Relaxed structures: Sc2InAl2N5

In Sc2InAl2N5, every Al atom was replaced by Ga or Y. Each began in the structure of Sc2InAl2N5, and the atoms and the lattice relaxed within its symmetry.

Sc2InAl2N5 (I4mm), relaxed in PBEsol (our DFT code):
{"group": "I4mm", "cell": {"a": 3.106, "c": 21.741}, "sites": [["Al", "2a", 0, 0, 0.4029], ["Al", "2a", 0, 0, 0.5963], ["In", "2a", 0, 0, 0.1984], ["N", "2a", 0, 0, 0.0966], ["N", "2a", 0, 0, 0.3087], ["N", "2a", 0, 0, 0.4985], ["N", "2a", 0, 0, 0.6927], ["N", "2a", 0, 0, 0.9015], ["Sc", "2a", 0, 0, 0.805], ["Sc", "2a", 0, 0, 0.9994]]}

Sc2InAl2N5 (I4mm), relaxed in LAK (VASP):
{"group": "I4mm", "cell": {"a": 3.141, "c": 21.937}, "sites": [["Al", "2a", 0, 0, 0.4029], ["Al", "2a", 0, 0, 0.5964], ["In", "2a", 0, 0, 0.1979], ["N", "2a", 0, 0, 0.0966], ["N", "2a", 0, 0, 0.309], ["N", "2a", 0, 0, 0.4984], ["N", "2a", 0, 0, 0.6925], ["N", "2a", 0, 0, 0.9016], ["Sc", "2a", 0, 0, 0.8053], ["Sc", "2a", 0, 0, 0.9993]]}

Sc2InAl2N5 (I4mm), relaxed in MS1 (VASP):
{"group": "I4mm", "cell": {"a": 3.134, "c": 21.828}, "sites": [["Al", "2a", 0, 0, 0.4027], ["Al", "2a", 0, 0, 0.5969], ["In", "2a", 0, 0, 0.1983], ["N", "2a", 0, 0, 0.0971], ["N", "2a", 0, 0, 0.3084], ["N", "2a", 0, 0, 0.4987], ["N", "2a", 0, 0, 0.6927], ["N", "2a", 0, 0, 0.9014], ["Sc", "2a", 0, 0, 0.8043], ["Sc", "2a", 0, 0, 0.9995]]}

Sc2InAl2N5 (I4mm), relaxed in HSEsol (our DFT code):
{"group": "I4mm", "cell": {"a": 3.089, "c": 21.603}, "sites": [["Al", "2a", 0, 0, 0.4027], ["Al", "2a", 0, 0, 0.5966], ["In", "2a", 0, 0, 0.1981], ["N", "2a", 0, 0, 0.0968], ["N", "2a", 0, 0, 0.3082], ["N", "2a", 0, 0, 0.4987], ["N", "2a", 0, 0, 0.6932], ["N", "2a", 0, 0, 0.9015], ["Sc", "2a", 0, 0, 0.8047], ["Sc", "2a", 0, 0, 0.9995]]}

Sc2InGa2N5 (I4mm), unstable to distortion according to a learned potential, relaxed in PBEsol (our DFT code):
{"group": "I4mm", "cell": {"a": 3.145, "c": 22.001}, "sites": [["Ga", "2a", 0, 0, 0.402], ["Ga", "2a", 0, 0, 0.5972], ["In", "2a", 0, 0, 0.1981], ["N", "2a", 0, 0, 0.0973], ["N", "2a", 0, 0, 0.3059], ["N", "2a", 0, 0, 0.4988], ["N", "2a", 0, 0, 0.6951], ["N", "2a", 0, 0, 0.9012], ["Sc", "2a", 0, 0, 0.8047], ["Sc", "2a", 0, 0, 0.9996]]}

Sc2InGa2N5 (I4mm), unstable to distortion according to a learned potential, relaxed in r2SCAN (our DFT code):
{"group": "I4mm", "cell": {"a": 3.156, "c": 22.045}, "sites": [["Ga", "2a", 0, 0, 0.402], ["Ga", "2a", 0, 0, 0.5974], ["In", "2a", 0, 0, 0.1979], ["N", "2a", 0, 0, 0.0974], ["N", "2a", 0, 0, 0.3059], ["N", "2a", 0, 0, 0.4987], ["N", "2a", 0, 0, 0.6949], ["N", "2a", 0, 0, 0.9012], ["Sc", "2a", 0, 0, 0.8049], ["Sc", "2a", 0, 0, 0.9996]]}

Sc2InGa2N5 (I4mm), unstable to distortion according to a learned potential, relaxed in MS1 (VASP):
{"group": "I4mm", "cell": {"a": 3.174, "c": 22.167}, "sites": [["Ga", "2a", 0, 0, 0.4019], ["Ga", "2a", 0, 0, 0.5976], ["In", "2a", 0, 0, 0.1979], ["N", "2a", 0, 0, 0.0977], ["N", "2a", 0, 0, 0.3055], ["N", "2a", 0, 0, 0.499], ["N", "2a", 0, 0, 0.6952], ["N", "2a", 0, 0, 0.9012], ["Sc", "2a", 0, 0, 0.8043], ["Sc", "2a", 0, 0, 0.9996]]}

Sc2InGa2N5 (I4mm), unstable to distortion according to a learned potential, relaxed in HSEsol (our DFT code):
{"group": "I4mm", "cell": {"a": 3.124, "c": 21.842}, "sites": [["Ga", "2a", 0, 0, 0.402], ["Ga", "2a", 0, 0, 0.5974], ["In", "2a", 0, 0, 0.198], ["N", "2a", 0, 0, 0.0975], ["N", "2a", 0, 0, 0.3057], ["N", "2a", 0, 0, 0.4989], ["N", "2a", 0, 0, 0.6951], ["N", "2a", 0, 0, 0.9012], ["Sc", "2a", 0, 0, 0.8045], ["Sc", "2a", 0, 0, 0.9996]]}

Sc2InY2N5 (I4mm), relaxed in HSE06 (our DFT code):
{"group": "I4mm", "cell": {"a": 3.325, "c": 23.38}, "sites": [["In", "2a", 0, 0, 0.2031], ["N", "2a", 0, 0, 0.096], ["N", "2a", 0, 0, 0.2988], ["N", "2a", 0, 0, 0.4998], ["N", "2a", 0, 0, 0.7036], ["N", "2a", 0, 0, 0.8983], ["Sc", "2a", 0, 0, 0.0005], ["Sc", "2a", 0, 0, 0.7991], ["Y", "2a", 0, 0, 0.3997], ["Y", "2a", 0, 0, 0.6012]]}

Sc2InY2N5 (I4mm), relaxed in r2SCAN (our DFT code):
{"group": "I4mm", "cell": {"a": 3.332, "c": 23.492}, "sites": [["In", "2a", 0, 0, 0.2035], ["N", "2a", 0, 0, 0.0952], ["N", "2a", 0, 0, 0.299], ["N", "2a", 0, 0, 0.4997], ["N", "2a", 0, 0, 0.7035], ["N", "2a", 0, 0, 0.8977], ["Sc", "2a", 0, 0, 0.0007], ["Sc", "2a", 0, 0, 0.7996], ["Y", "2a", 0, 0, 0.3998], ["Y", "2a", 0, 0, 0.6011]]}

Sc2InY2N5 (I4mm), relaxed in LAK (VASP):
{"group": "I4mm", "cell": {"a": 3.361, "c": 23.722}, "sites": [["In", "2a", 0, 0, 0.2037], ["N", "2a", 0, 0, 0.0953], ["N", "2a", 0, 0, 0.2991], ["N", "2a", 0, 0, 0.4996], ["N", "2a", 0, 0, 0.7035], ["N", "2a", 0, 0, 0.8977], ["Sc", "2a", 0, 0, 0.0006], ["Sc", "2a", 0, 0, 0.7998], ["Y", "2a", 0, 0, 0.3998], ["Y", "2a", 0, 0, 0.6009]]}

Sc2InY2N5 (I4mm), relaxed in MS1 (VASP):
{"group": "I4mm", "cell": {"a": 3.342, "c": 23.549}, "sites": [["In", "2a", 0, 0, 0.2028], ["N", "2a", 0, 0, 0.0958], ["N", "2a", 0, 0, 0.2992], ["N", "2a", 0, 0, 0.4998], ["N", "2a", 0, 0, 0.7034], ["N", "2a", 0, 0, 0.8986], ["Sc", "2a", 0, 0, 0.0002], ["Sc", "2a", 0, 0, 0.7991], ["Y", "2a", 0, 0, 0.3999], ["Y", "2a", 0, 0, 0.6013]]}

Sc2InY2N5 (I4mm), relaxed in HSEsol (our DFT code):
{"group": "I4mm", "cell": {"a": 3.302, "c": 23.226}, "sites": [["In", "2a", 0, 0, 0.203], ["N", "2a", 0, 0, 0.096], ["N", "2a", 0, 0, 0.2988], ["N", "2a", 0, 0, 0.4999], ["N", "2a", 0, 0, 0.7036], ["N", "2a", 0, 0, 0.8982], ["Sc", "2a", 0, 0, 0.0005], ["Sc", "2a", 0, 0, 0.7991], ["Y", "2a", 0, 0, 0.3997], ["Y", "2a", 0, 0, 0.6013]]}

Sc2InGa2N5 (I4mm), held on the lattice of Sc2InAl2N5, relaxed in HSE06 (our DFT code):
{"group": "I4mm", "cell": {"a": 3.108, "c": 21.729}, "sites": [["Ga", "2a", 0, 0, 0.4019], ["Ga", "2a", 0, 0, 0.5974], ["In", "2a", 0, 0, 0.1983], ["N", "2a", 0, 0, 0.0976], ["N", "2a", 0, 0, 0.3055], ["N", "2a", 0, 0, 0.499], ["N", "2a", 0, 0, 0.6955], ["N", "2a", 0, 0, 0.9011], ["Sc", "2a", 0, 0, 0.8041], ["Sc", "2a", 0, 0, 0.9996]]}

Sc2InGa2N5 (I4mm), held on the lattice of Sc2InAl2N5, relaxed in PBEsol (our DFT code):
{"group": "I4mm", "cell": {"a": 3.106, "c": 21.74}, "sites": [["Ga", "2a", 0, 0, 0.4019], ["Ga", "2a", 0, 0, 0.5972], ["In", "2a", 0, 0, 0.1986], ["N", "2a", 0, 0, 0.0976], ["N", "2a", 0, 0, 0.3057], ["N", "2a", 0, 0, 0.499], ["N", "2a", 0, 0, 0.6955], ["N", "2a", 0, 0, 0.901], ["Sc", "2a", 0, 0, 0.804], ["Sc", "2a", 0, 0, 0.9996]]}

Sc2InGa2N5 (I4mm), held on the lattice of Sc2InAl2N5, relaxed in r2SCAN (our DFT code):
{"group": "I4mm", "cell": {"a": 3.117, "c": 21.777}, "sites": [["Ga", "2a", 0, 0, 0.4019], ["Ga", "2a", 0, 0, 0.5973], ["In", "2a", 0, 0, 0.1984], ["N", "2a", 0, 0, 0.0976], ["N", "2a", 0, 0, 0.3057], ["N", "2a", 0, 0, 0.4989], ["N", "2a", 0, 0, 0.6953], ["N", "2a", 0, 0, 0.9011], ["Sc", "2a", 0, 0, 0.8041], ["Sc", "2a", 0, 0, 0.9996]]}

Sc2InGa2N5 (I4mm), held on the lattice of Sc2InAl2N5, relaxed in MS1 (VASP):
{"group": "I4mm", "cell": {"a": 3.134, "c": 21.827}, "sites": [["Ga", "2a", 0, 0, 0.4017], ["Ga", "2a", 0, 0, 0.5978], ["In", "2a", 0, 0, 0.1984], ["N", "2a", 0, 0, 0.0981], ["N", "2a", 0, 0, 0.3053], ["N", "2a", 0, 0, 0.4994], ["N", "2a", 0, 0, 0.6955], ["N", "2a", 0, 0, 0.9009], ["Sc", "2a", 0, 0, 0.8031], ["Sc", "2a", 0, 0, 0.9997]]}

Sc2InGa2N5 (I4mm), held on the lattice of Sc2InAl2N5, relaxed in HSEsol (our DFT code):
{"group": "I4mm", "cell": {"a": 3.089, "c": 21.606}, "sites": [["Ga", "2a", 0, 0, 0.4019], ["Ga", "2a", 0, 0, 0.5974], ["In", "2a", 0, 0, 0.1984], ["N", "2a", 0, 0, 0.0977], ["N", "2a", 0, 0, 0.3055], ["N", "2a", 0, 0, 0.4991], ["N", "2a", 0, 0, 0.6955], ["N", "2a", 0, 0, 0.9011], ["Sc", "2a", 0, 0, 0.8039], ["Sc", "2a", 0, 0, 0.9996]]}
